Relaxed structures: In5GaP2Sb4

One point defect at a time was put into In5GaP2Sb4: In vacancy (site 1 of 5); In vacancy (site 3 of 5); Cu interstitial. The perfect cell has 24 atoms. Its lattice was held, and the atoms relaxed.

In5GaP2Sb4 (Cm), relaxed in r2SCAN:
{"group": "Cm", "cell": {"a": 23.058, "b": 4.43, "c": 7.686, "beta": 109.42}, "sites": [["Ga", "2a", 0.3429, 0.5, 0.1759], ["In", "2a", 0.1688, 0.5, 0.3332], ["In", "2a", 0.1692, 0, 0.8385], ["In", "2a", 0.3414, 0, 0.6759], ["In", "2a", 0.4895, 0.5, 0.991], ["In", "2a", 0.4896, 0, 0.4879], ["P", "2a", 0.4524, 0.5, 0.2858], ["P", "2a", 0.4586, 0, 0.7916], ["Sb", "2a", 0.1191, 0, 0.1204], ["Sb", "2a", 0.1208, 0.5, 0.6197], ["Sb", "2a", 0.2978, 0.5, 0.4504], ["Sb", "2a", 0.2997, 0, 0.9797]]}

In5GaP2Sb4 (started in Cm), relaxed in PBEsol (doubtful: it relaxed to a cell whose proportions differ from the given one's by over 8%):
24
Lattice="0 -8.8112 0 2.5508 4.4056 -7.2061 8.9268 -2.2028 7.2057" pbc="T T T"
In 5.161 -4.406 -3.604
In 5.161 0 -3.604
Sb 3.733 -6.608 -2.726
Sb 7.847 -4.405 -2.742
Sb 3.733 -2.203 -2.726
Sb 7.847 0 -2.742
In 11.262 -2.203 -0.09
In 11.262 2.203 -0.09
In 3.867 -6.608 0.032
In 7.824 -4.405 0.05
In 3.867 -2.203 0.032
In 7.824 0 0.05
Sb 2.43 -4.406 0.847
Sb 2.43 0 0.847
P 10.213 -4.406 0.908
P 10.213 0 0.908
Sb 6.465 -6.608 1.046
Sb 6.465 -2.203 1.046
In 9.98 -8.812 3.539
In 9.98 -4.406 3.539
Ga 6.573 -6.608 3.678
Ga 6.573 -2.203 3.678
P 8.814 -6.609 4.464
P 8.814 -2.203 4.464

A neutral In vacancy (site 1 of 5) in In5GaP2Sb4 (Cm), 24-atom cell, relaxed in r2SCAN:
23
Lattice="0 -8.8596 0 2.5654 4.4298 -7.245 8.9705 -2.2149 7.242" pbc="T T T"
In 5.339 -4.434 -3.988
In 5.189 0.012 -3.638
Sb 7.97 -4.418 -2.767
Sb 7.945 -0.002 -2.738
Sb 3.922 -6.582 -2.602
Sb 3.928 -2.274 -2.638
Sb 0.196 -8.821 0.036
In 7.852 -4.469 0.037
In 7.985 0.057 0.073
In 3.754 -7.148 0.285
In 3.883 -1.851 0.252
Sb 2.696 -4.461 0.821
P 10.327 -4.472 0.894
P 10.413 0.073 0.918
Sb 6.498 -6.672 1.092
Sb 6.645 -2.179 1.111
In 10.229 -8.813 3.635
In 10.219 -4.456 3.624
Ga 6.717 -6.631 3.729
Ga 6.696 -2.219 3.763
P 8.963 -6.632 4.518
P 8.959 -2.206 4.555
In 8.98 -6.639 7.188

A neutral In vacancy (site 1 of 5) in In5GaP2Sb4 (Cm), 24-atom cell, relaxed in PBEsol (doubtful: it relaxed to a cell whose proportions differ from the given one's by over 8%):
23
Lattice="0 -8.8112 0 2.5508 4.4056 -7.2061 8.9268 -2.2028 7.2057" pbc="T T T"
In 5.302 -4.419 -4.023
In 5.141 0.013 -3.628
Sb 7.915 -4.394 -2.765
Sb 7.889 -0.002 -2.726
Sb 3.907 -6.531 -2.57
Sb 3.919 -2.282 -2.614
In 7.809 -4.448 0.032
Sb 0.23 -8.764 0.052
In 7.957 0.071 0.076
In 3.683 -7.165 0.297
In 3.848 -1.811 0.27
Sb 2.704 -4.446 0.796
P 10.276 -4.442 0.893
P 10.376 0.075 0.922
Sb 6.428 -6.635 1.081
Sb 6.614 -2.16 1.112
In 10.185 -8.768 3.619
In 10.176 -4.425 3.607
Ga 6.688 -6.593 3.712
Ga 6.675 -2.209 3.759
P 8.927 -6.594 4.498
P 8.938 -2.191 4.542
In 8.938 -6.602 7.158

A neutral In vacancy (site 3 of 5) in In5GaP2Sb4 (Cm), 24-atom cell, relaxed in r2SCAN:
23
Lattice="0 -8.8596 0 2.5654 4.4298 -7.245 8.9705 -2.2149 7.242" pbc="T T T"
In 5.194 -4.431 -3.614
In 5.264 -0.001 -3.596
Sb 3.732 2.198 -2.752
Sb 7.887 -4.431 -2.701
Sb 3.754 -2.201 -2.715
Sb 7.956 0.002 -2.712
In 11.267 -2.149 -0.07
In 11.21 2.134 -0.073
In 3.936 -6.676 0.054
In 7.797 -4.418 0.14
In 3.991 -2.18 0.084
Sb 2.392 -0.013 0.848
P 9.985 -0.02 0.797
Sb 2.477 -4.415 0.851
P 10.249 -4.43 0.911
Sb 6.599 -6.914 1
Sb 6.647 -1.906 1.002
In 10.002 -0.01 3.436
In 10.013 -4.43 3.556
Ga 6.623 -6.666 3.68
Ga 6.623 -2.192 3.673
P 8.868 -6.665 4.485
P 8.859 -2.204 4.491

A neutral In vacancy (site 3 of 5) in In5GaP2Sb4 (Cm), 24-atom cell, relaxed in PBEsol (doubtful: it relaxed to a cell whose proportions differ from the given one's by over 8%):
23
Lattice="0 -8.8112 0 2.5508 4.4056 -7.2061 8.9268 -2.2028 7.2057" pbc="T T T"
In 5.173 -4.408 -3.593
In 5.286 0.001 -3.562
Sb 7.857 -4.405 -2.704
Sb 3.727 -2.177 -2.702
Sb 3.696 2.173 -2.74
Sb 7.915 0.008 -2.52
In 11.198 -2.139 -0.066
In 11.114 2.107 -0.079
In 3.953 -6.645 0.068
In 7.731 -4.388 0.142
In 4.041 -2.154 0.093
Sb 2.487 -4.377 0.847
Sb 2.367 -0.024 0.829
P 9.852 -0.037 0.788
Sb 6.638 -6.98 0.947
P 10.187 -4.411 0.91
Sb 6.718 -1.763 0.943
In 9.922 -0.015 3.427
In 9.945 -4.411 3.546
Ga 6.557 -6.586 3.632
Ga 6.558 -2.218 3.612
P 8.804 -6.632 4.465
P 8.79 -2.198 4.468

A neutral Cu interstitial in In5GaP2Sb4 (Cm), 24-atom cell, relaxed in r2SCAN:
25
Lattice="0 -8.8596 0 2.5654 4.4298 -7.245 8.9705 -2.2149 7.242" pbc="T T T"
In 5.241 -0.06 -3.659
In 5.396 -4.513 -3.57
Sb 3.764 -2.342 -2.768
Sb 7.921 -0.063 -2.756
Sb 3.726 2.202 -2.774
Sb 8.05 -4.505 -2.705
Cu 3.571 -0.071 -1.467
In 11.21 -2.277 -0.132
In 11.257 2.143 -0.112
In 7.851 -0.063 0.046
In 3.876 -6.648 0.072
In 7.887 -4.503 0.093
In 3.902 -2.346 0.076
Sb 2.344 -4.49 0.839
P 10.285 -4.5 0.923
Sb 2.396 -0.074 0.887
P 10.245 -0.065 0.904
Sb 6.495 -6.712 1.057
Sb 6.518 -2.285 1.067
In 10.011 -4.503 3.543
In 9.969 -0.062 3.527
Ga 6.65 -6.688 3.694
Ga 6.682 -2.31 3.705
P 8.877 -6.703 4.483
P 8.914 -2.292 4.496

A neutral Cu interstitial in In5GaP2Sb4 (Cm), 24-atom cell, relaxed in PBEsol (doubtful: it relaxed to a cell whose proportions differ from the given one's by over 8%):
25
Lattice="0 -8.8112 0 2.5508 4.4056 -7.2061 8.9268 -2.2028 7.2057" pbc="T T T"
In 5.392 -4.499 -3.553
In 5.21 -0.036 -3.637
Sb 3.759 -2.333 -2.774
Sb 3.696 -6.603 -2.745
Sb 8.028 -4.478 -2.682
Sb 7.876 -0.058 -2.74
Cu 3.551 -0.072 -1.461
In 11.138 -2.265 -0.134
In 11.193 2.131 -0.113
In 7.808 -0.064 0.046
In 3.839 -6.62 0.089
In 7.845 -4.481 0.101
In 3.886 -2.346 0.056
Sb 2.314 -4.461 0.835
P 10.237 -4.477 0.924
Sb 2.374 -0.094 0.882
P 10.192 -0.064 0.902
Sb 6.452 -6.678 1.051
Sb 6.481 -2.272 1.064
In 9.972 -4.479 3.53
In 9.918 -0.06 3.51
Ga 6.62 -6.642 3.674
Ga 6.658 -2.3 3.69
P 8.841 -6.663 4.463
P 8.887 -2.28 4.477
